Relaxed structures: SnGeBi4Se8

The amount of Pb in a sheet of SnGeBi4Se8 was varied, by putting it in place of one Bi atom (site 3 of 4) in cells of 28 and 14 atoms. In each cell the atoms and the in-plane lattice relaxed.

A sheet of SnGeBi4Se8, relaxed in revTPSS (VASP):
14
Lattice="7.0954 0 0 0 4.1033 0 0 0 23.7099" pbc="T T F"
Se 7.085 0 6.51
Se 3.545 2.052 6.503
Bi 2.363 0 8.078
Bi 5.908 2.052 8.085
Se 1.183 2.052 10.045
Se 4.72 0 10.056
Bi 0.001 0 11.969
Bi 3.542 2.052 11.99
Se 2.356 0 13.61
Se 5.914 2.052 13.594
Sn 4.728 0 15.847
Ge 1.213 2.052 15.872
Se 0.126 0 17.139
Se 3.435 2.052 17.213

A sheet of SnGeBi4Se8, relaxed in LDA (CP2K):
14
Lattice="7.0122 0 0 0 4.0554 0 0 0 23.7099" pbc="T T F"
Se 7.003 0 6.591
Se 3.504 2.028 6.585
Bi 2.336 0 8.158
Bi 5.841 2.028 8.162
Se 4.665 0 10.102
Se 1.168 2.028 10.093
Bi 0.001 0 11.989
Bi 3.502 2.028 12.008
Se 2.326 0 13.63
Se 5.847 2.028 13.616
Sn 4.674 0 15.746
Ge 1.195 2.028 15.743
Se 0.129 0 17.007
Se 3.388 2.028 17.081

Pb substituting for Bi (site 3 of 4) in a sheet of SnGeBi4Se8, 12.5% Pb, spin-polarized, relaxed in r2SCAN (VASP):
28
Lattice="7.1317 4.1148 0 -7.1317 4.1148 0 0 0 23.7099" pbc="T T F"
Se 3.604 2.123 6.452
Se -0.003 4.115 6.466
Se 7.052 4.115 6.456
Se 3.604 6.106 6.452
Bi -1.209 2.03 7.995
Bi 2.409 4.115 7.989
Bi -1.209 6.2 7.995
Pb -4.755 4.115 8.058
Se 1.173 2.082 10.138
Se -2.351 4.115 10.138
Se 4.75 4.115 10.053
Se 1.173 6.147 10.138
Bi -0.002 4.115 11.909
Bi 3.561 2.06 11.985
Bi 7.128 4.115 11.958
Bi 3.561 6.169 11.985
Se -1.201 2.041 13.619
Se -4.763 4.115 13.599
Se 2.391 4.115 13.624
Se -1.201 6.188 13.619
Ge 1.2 2.068 15.913
Sn -2.355 4.115 15.877
Sn 4.759 4.115 15.903
Ge 1.2 6.162 15.913
Se 3.453 2.055 17.213
Se -7.013 4.115 17.171
Se 0.119 4.115 17.189
Se 3.453 6.174 17.213

Pb substituting for Bi (site 3 of 4) in a sheet of SnGeBi4Se8, 12.5% Pb, spin-polarized, relaxed in PBEsol (VASP):
28
Lattice="7.0543 4.0614 0 -7.0543 4.0614 0 0 0 23.7099" pbc="T T F"
Se 3.572 2.094 6.504
Se 0.002 4.061 6.524
Se 6.982 4.061 6.508
Se 3.572 6.029 6.504
Bi -1.189 2.01 8.075
Pb -4.699 4.061 8.101
Bi 2.382 4.061 8.071
Bi -1.189 6.113 8.075
Se 4.697 4.061 10.103
Se 1.172 2.049 10.16
Se -2.337 4.061 10.164
Se 1.172 6.074 10.16
Bi 0 4.061 11.933
Bi 0 0 11.987
Bi 3.522 2.033 12.017
Bi 3.522 6.09 12.017
Se -1.177 2.023 13.673
Se -4.718 4.061 13.668
Se 2.347 4.061 13.68
Se -1.177 6.1 13.673
Ge 1.18 2.04 15.757
Sn -2.34 4.061 15.783
Sn 4.704 4.061 15.784
Ge 1.18 6.083 15.757
Se -6.924 4.061 17.048
Se 3.393 2.027 17.112
Se 0.122 4.061 17.072
Se 3.393 6.096 17.112

Pb substituting for Bi (site 3 of 4) in a sheet of SnGeBi4Se8, 12.5% Pb, spin-polarized, relaxed in LDA (CP2K) (doubtful):
28
Lattice="6.9934 4.0269 0 -6.9934 4.0269 0 0 0 23.7099" pbc="T T F"
Se 3.528 2.053 6.551
Se 0.002 4.027 6.552
Se 6.948 4.027 6.554
Se 3.528 6.001 6.551
Bi -1.176 1.998 8.117
Pb -4.658 4.027 8.125
Bi 2.354 4.027 8.112
Bi -1.176 6.056 8.117
Se 4.657 4.027 10.116
Se 1.17 2.021 10.16
Se -2.329 4.027 10.164
Se 1.17 6.033 10.16
Bi 0.001 4.027 11.91
Bi 0 0 11.994
Bi 3.493 2.016 12.022
Bi 3.493 6.038 12.022
Se -1.159 2.011 13.671
Se -4.677 4.027 13.673
Se 2.319 4.027 13.676
Se -1.159 6.042 13.671
Ge 1.169 2.02 15.724
Sn -2.325 4.027 15.75
Sn 4.661 4.027 15.732
Ge 1.169 6.034 15.724
Se -6.873 4.027 17.009
Se 0.114 4.027 17.031
Se 3.369 2.012 17.069
Se 3.369 6.042 17.069

Pb substituting for Bi (site 3 of 4) in a sheet of SnGeBi4Se8, 25% Pb, relaxed in r2SCAN (VASP):
14
Lattice="7.1278 0 0 0 4.0842 0 0 0 23.7099" pbc="T T F"
Se 7.047 0 6.381
Se 3.616 2.042 6.379
Bi 5.875 2.042 7.875
Pb 2.383 0 7.979
Se 4.78 0 10.194
Se 1.177 2.042 10.273
Bi 7.121 0 11.942
Bi 3.564 2.042 12.04
Se 2.388 0 13.71
Se 5.901 2.042 13.772
Sn 4.802 0 15.823
Ge 1.208 2.042 15.844
Se 0.112 0 17.141
Se 3.483 2.042 17.158

Pb substituting for Bi (site 3 of 4) in a sheet of SnGeBi4Se8, 25% Pb, relaxed in PBEsol (VASP):
14
Lattice="7.0389 0 0 0 4.0384 0 0 0 23.7099" pbc="T T F"
Se 6.961 0 6.446
Se 3.571 2.019 6.437
Pb 2.348 0 8.04
Bi 5.807 2.019 7.974
Se 4.709 0 10.198
Se 1.176 2.019 10.252
Bi 7.038 0 11.951
Bi 3.517 2.019 12.041
Se 2.344 0 13.741
Se 5.85 2.019 13.777
Ge 1.19 2.019 15.721
Sn 4.735 0 15.774
Se 0.133 0 17.057
Se 3.413 2.019 17.101

Pb substituting for Bi (site 3 of 4) in a sheet of SnGeBi4Se8, 25% Pb, relaxed in revTPSS (VASP):
14
Lattice="7.0772 0 0 0 4.0569 0 0 0 23.7099" pbc="T T F"
Se 7.004 0 6.388
Se 3.593 2.028 6.385
Bi 5.839 2.028 7.909
Pb 2.369 0 8.018
Se 4.741 0 10.19
Se 1.178 2.028 10.255
Bi 7.076 0 11.961
Bi 3.537 2.028 12.032
Se 2.367 0 13.739
Se 5.872 2.028 13.789
Sn 4.76 0 15.815
Ge 1.186 2.028 15.771
Se 0.114 0 17.115
Se 3.442 2.028 17.145

Pb substituting for Bi (site 3 of 4) in a sheet of SnGeBi4Se8, 25% Pb, relaxed in LDA (CP2K):
14
Lattice="6.9713 0 0 0 4.0055 0 0 0 23.7099" pbc="T T F"
Se 6.912 0 6.503
Se 3.51 2.003 6.505
Bi 5.753 2.003 8.039
Pb 2.318 0 8.07
Se 4.647 0 10.195
Se 1.175 2.003 10.233
Bi 6.969 0 11.92
Bi 3.483 2.003 12.051
Se 2.311 0 13.735
Se 5.803 2.003 13.764
Sn 4.693 0 15.724
Ge 1.186 2.003 15.698
Se 0.13 0 17.02
Se 3.396 2.003 17.055
